Crystal record: Mg3HgSSe3 (Pm)

Mg3HgSSe3 was modelled from Cd3HgSSe3 (Pm; itself made from CdSe by substitution) by replacing Cd by Mg.

Method
The geometry is from HSE06 (VASP, 450 eV cutoff) under symmetry constraints. Values from r2SCAN (VASP) and the machine-learned potential PET-OMAD-S follow a separate relaxation.

Computing times, on virtual CPUs of a shared Intel Xeon server
Method | k-points | One run
HSE06 (VASP) | 2×3×2 | not given
r2SCAN (VASP) | 4×6×4 | not given
GLLB-SC (GPAW) | 4×6×4 | 73 s on 4 CPUs
LMBJ (VASP) | 4×6×4 | not given
M06-HF (VASP) | 2×4×2 | not given
PET-OMAD-S | n/a | under 1 s on 1 CPU
One run is the wall time to compute the 8-atom cell from scratch, at fixed geometry with those k-points, plus any analysis of its bands, orbitals and charges, which differs between methods. Semilocal runs correct the energies, forces and stresses of HSE06 (VASP) for a coarse k-mesh, and a single run's time leaves them out.

Spin-orbit coupling is left out of the properties listed below, though the crystal holds Hg. The formation energy's elemental references include the S8 molecule. Optical values are for the mean permittivity over polarisations, from direct transitions, broadened by 0.1 eV or more, and lack excitons, local fields and phonons. They have a k-mesh of their own (6×10×6), which can leave them a few per cent off. For HSE06 they come from its own bands, often on a coarser mesh. The onset of absorption is not the band gap. In tests on known crystals, it was typically 23% too low in PBEsol and 8% too low in r2SCAN, but 9% too high with the hybrid HSE06. The HSE06 k-mesh is coarse, which can put its gap about 0.1 eV off.

Properties
Method | Band gap (eV) | Formation energy (eV/atom) | Volume per atom (Å³) | Onset of strong absorption (10 per μm), in eV
HSE06 | 2.26 | −1.151 | 26.10 | 3.38
r2SCAN | 1.73 | −1.184 | 26.07 | 2.74
PET-OMAD-S | n/a | −0.990 | 25.84 | n/a

In HSE06 the gap is direct; the valence edge is mainly Se p; the conduction edge is mainly Hg s and Se s. M06-HF typically makes a semiconductor's gap 4.5 eV too wide. The hybrid M06-HF in the program VASP disagrees on the band gap, giving 6.87 eV. LDA in the program Quantum ESPRESSO disagrees on the band gap, giving 1.10 eV.

Stability
At 0 K, PBEsol in the program VASP finds no imaginary vibration at the zone centre.

Structure
The crystal is monoclinic (Pm). Its primitive cell in extended XYZ format, in Å:
8
Lattice="6.8294 0 -0.0007 0 4.2126 0 -0.0008 0 7.2583" pbc="T T T"
S 0.734 0 4.846
Se 0.852 2.106 1.21
Se 4.311 2.106 6.094
Se 4.301 0 2.364
Mg 3.417 2.106 1.224
Mg 0.068 2.106 5.99
Mg 0.053 0 2.475
Hg 3.312 0 4.829